Relaxed structures: CoCuSi2

Films of CoCuSi2 with (010) faces were cut to different thicknesses. Each has the bulk's composition, and bare surfaces. Indices refer to the conventional cell of the ordered crystal (Pmc21). The in-plane lattice was held at the bulk's, and all atoms relaxed.

The (010) surface of CoCuSi2 (Pmc21), 5.8 Å film, relaxed in PBE (GPAW):
8
Lattice="5.2462 0 0 0 3.3573 0 0 0 18.0308" pbc="T T F"
Cu 5.091 1.679 6.752
Si 3.476 0 7.209
Si 1.791 1.679 8.141
Co 0.134 0 8.61
Co 2.757 0 9.421
Si 4.414 1.679 9.89
Si 0.853 0 10.821
Cu 2.468 1.679 11.279

The (010) surface of CoCuSi2 (Pmc21), 11.5 Å film, relaxed in PBE (GPAW):
16
Lattice="5.2462 0 0 0 3.3573 0 0 0 23.7849" pbc="T T F"
Cu 5.06 1.679 6.763
Si 3.43 0 7.182
Si 1.759 1.679 8.146
Co 0.089 0 8.624
Co 2.724 0 9.394
Si 4.34 1.679 9.863
Si 0.94 0 10.779
Cu 2.642 1.679 11.541
Cu 0.019 1.679 12.244
Si 3.563 0 13.006
Si 1.717 1.679 13.922
Co 0.101 0 14.39
Co 2.713 0 15.161
Si 4.382 1.679 15.639
Si 0.807 0 16.602
Cu 2.437 1.679 17.022

The (010) surface of CoCuSi2 (Pmc21), 17.3 Å film, relaxed in PBE (GPAW):
24
Lattice="5.2462 0 0 0 3.3573 0 0 0 29.5391" pbc="T T F"
Cu 5.044 1.679 6.753
Si 3.414 0 7.174
Si 1.744 1.679 8.142
Co 0.075 0 8.612
Co 2.709 0 9.387
Si 4.329 1.679 9.855
Si 0.924 0 10.773
Cu 2.63 1.679 11.53
Cu 0.01 1.679 12.246
Si 3.554 0 12.991
Si 1.712 1.679 13.915
Co 0.085 0 14.402
Co 2.708 0 15.137
Si 4.336 1.679 15.624
Si 0.931 0 16.548
Cu 2.633 1.679 17.293
Cu 0.007 1.679 18.009
Si 3.547 0 18.767
Si 1.706 1.679 19.685
Co 0.086 0 20.152
Co 2.698 0 20.927
Si 4.367 1.679 21.397
Si 0.791 0 22.365
Cu 2.421 1.679 22.786
